Magnetic moments of Ho8FeGa3 (P63mc)

The starting structure is that of Nd8CoGa3 (P63mc), with Nd replaced by Ho, and Co replaced by Fe.

VASP relaxed the atoms and the lattice in PBE, with PBE PAW potentials (Fe_pv, Ga_d, Ho_3), a 520 eV cutoff, Gaussian smearing of 0.1 eV and 3×3×4 k-points along the computed cell's own vectors. The spins are collinear and spin–orbit coupling is left out, so no moment has an orbital part. An atom's moment is the part within a sphere round it, so the atoms' moments needn't add up to the cell's.

Computing times, on virtual CPUs of a shared Intel Xeon server
Method | k-points | Work | Runs | Total CPU time
PBE (VASP) | 3×3×4 | 1 cell of 24 atoms, relaxed | 3 | 3.4 h
A total includes any relaxation, mostly from another method's geometry, and further runs for band edges, spin states, other properties or references, whose cells and meshes can differ.

The 4f electrons of Ho are frozen in the core, as in Ho³⁺, so no computed moment includes theirs. By Hund's rules the free ion has 10 μB, from spin and orbit together, and a crystal's field can lower that. The PBE formation energy is against the pure elements, each relaxed by the same method, and has no fitted corrections. In a test on known compounds, such values lay typically 0.05 eV per atom from measured enthalpies, and over 0.18 in one case of ten. It doesn't show whether the crystal is stable against other compounds.

Property | Method and value
Net spin moment of the 24-atom cell, without the 4f electrons of Ho | PBE gives 0.00 μB
Formation energy | PBE gives −0.365 eV/atom
Volume | PBE gives 24.73 Å³ per atom

In PBE the state given has no atom with a moment of 0.1 μB or more, and no gap or one of under 0.1 eV. Its spins started with sizes of 3 μB on Fe. The crystal was first relaxed from a start with parallel spins, and one other pattern of signs was then tried at that geometry. That ended with much the same moments as the first. An order that wasn't tried may lie lower. The relaxation kept the symmetry of the atoms and their starting spins. Any distortions of under 0.02 Å were then averaged out.

The crystal is hexagonal (P63mc). Its 24-atom cell in fractional coordinates:
a, b, c = 9.957, 9.957, 6.914 Å; α, β, γ = 90°, 90°, 120°
Fe 0.3333 0.6667 0.054
Fe 0.6667 0.3333 0.554
Ga 0.6731 0.8365 0.5413
Ga 0.1635 0.8365 0.5413
Ga 0.1635 0.3269 0.5413
Ga 0.3269 0.1635 0.0413
Ga 0.8365 0.1635 0.0413
Ga 0.8365 0.6731 0.0413
Ho 0.6537 0.8268 0.9881
Ho 0.1732 0.8268 0.9881
Ho 0.1732 0.3463 0.9881
Ho 0.3463 0.1732 0.4881
Ho 0.8268 0.1732 0.4881
Ho 0.8268 0.6537 0.4881
Ho 0.3333 0.6667 0.6728
Ho 0.6667 0.3333 0.1728
Ho 0.0757 0.5379 0.2932
Ho 0.4621 0.5379 0.2932
Ho 0.4621 0.9243 0.2932
Ho 0.9243 0.4621 0.7932
Ho 0.5379 0.4621 0.7932
Ho 0.5379 0.0757 0.7932
Ho 0 0 0.2685
Ho 0 0 0.7685

Spin moments in μB, without the 4f electrons of Ho, in the same order of atoms:
PBE: 0.00 0.00 0.00 0.00 0.00 0.00 0.00 0.00 0.00 0.00 0.00 0.00 0.00 0.00 0.00 0.00 0.00 0.00 0.00 0.00 0.00 0.00 0.00 0.00